Relaxed structures: Ag3Al4

One point defect at a time was put into Ag3Al4: Al vacancy (next to 4 Ag and 8 Al); Ag interstitial; N interstitial. The perfect cell has 35 atoms. Its lattice was held, and the atoms relaxed.

Ag3Al4 (I4/mmm), relaxed in PBEsol:
{"group": "I4/mmm", "cell": {"a": 2.848, "c": 28.108}, "sites": [["Ag", "2a", 0, 0, 0], ["Ag", "4e", 0, 0, 0.4251], ["Al", "4e", 0, 0, 0.1426], ["Al", "4e", 0, 0, 0.2859]]}

A neutral Al vacancy (next to 4 Ag and 8 Al) in Ag3Al4 (I4/mmm), 35-atom cell, relaxed in PBEsol:
{"group": "I4", "cell": {"a": 6.369, "c": 28.108}, "sites": [["Ag", "2a", 0, 0, 0.1983], ["Ag", "2a", 0, 0, 0.6246], ["Ag", "2a", 0, 0, 0.7743], ["Ag", "8c", 0.0989, 0.7002, 0.2745], ["Ag", "8c", 0.0992, 0.7021, 0.1238], ["Ag", "8c", 0.101, 0.7, 0.6993], ["Al", "2a", 0, 0, 0.3432], ["Al", "2a", 0, 0, 0.4872], ["Al", "2a", 0, 0, 0.9143], ["Al", "8c", 0.0978, 0.7039, 0.9876], ["Al", "8c", 0.0984, 0.6985, 0.4145], ["Al", "8c", 0.0994, 0.7012, 0.8427], ["Al", "8c", 0.1071, 0.6981, 0.5576]]}

A neutral Ag interstitial in Ag3Al4 (I4/mmm), 35-atom cell, relaxed in PBEsol:
36
Lattice="0 -2.0139 -6.0418 0 6.0418 -2.0139 14.0541 4.0279 2.0139" pbc="T T T"
Al 7.194 4.04 -6.105
Ag 1.91 -0.014 -5.987
Al 3.779 1.788 -6.037
Ag 2.016 4.025 -5.975
Ag 13.96 8.055 -5.963
Ag 4.845 4.026 -5.942
Al 8.168 6.314 -5.839
Al 5.963 2.148 -4.085
Al 5.949 5.937 -4.113
Ag 1.915 2.027 -3.952
Ag 11.926 4.038 -3.971
Al 10.162 6.045 -4.014
Ag 13.957 6.054 -3.964
Ag 11.904 8.059 -3.962
Al 3.771 0.221 -3.925
Al 10.134 2.044 -3.947
Al 8.176 3.949 -3.799
Al 3.771 3.982 -3.717
Al 8.144 6.104 -2.342
Al 3.783 6.096 -2.152
Ag 1.925 0.009 -1.957
Al 7.88 2.099 -1.958
Al 10.102 8.002 -1.974
Ag 13.966 8.051 -1.969
Al 4.037 2.005 -1.948
Ag 1.902 4.017 -1.931
Al 10.083 4.002 -1.917
Ag 13.968 4.006 -1.945
Ag 11.921 6.007 -1.947
Al 5.973 4.151 -1.846
Al 9.979 6.036 0.036
Ag 11.931 8.043 0.028
Al 8.162 3.761 0.064
Ag 11.913 4.024 0.076
Ag 13.933 6.032 0.062
Al 5.971 1.905 0.162

A neutral N interstitial in Ag3Al4 (I4/mmm), 35-atom cell, relaxed in PBEsol:
{"group": "I4", "cell": {"a": 6.369, "c": 28.108}, "sites": [["Ag", "2a", 0, 0, 0.3991], ["Ag", "2a", 0, 0, 0.8233], ["Ag", "2a", 0, 0, 0.9729], ["Ag", "8c", 0.0995, 0.7007, 0.3245], ["Ag", "8c", 0.1001, 0.7007, 0.8982], ["Ag", "8c", 0.1022, 0.6966, 0.4724], ["Al", "2a", 0, 0, 0.1138], ["Al", "2a", 0, 0, 0.2557], ["Al", "2a", 0, 0, 0.5305], ["Al", "2a", 0, 0, 0.6905], ["Al", "8c", 0.0904, 0.7025, 0.0405], ["Al", "8c", 0.0985, 0.703, 0.6128], ["Al", "8c", 0.103, 0.6959, 0.7572], ["Al", "8c", 0.1052, 0.6975, 0.184], ["N", "2a", 0, 0, 0.5978]]}
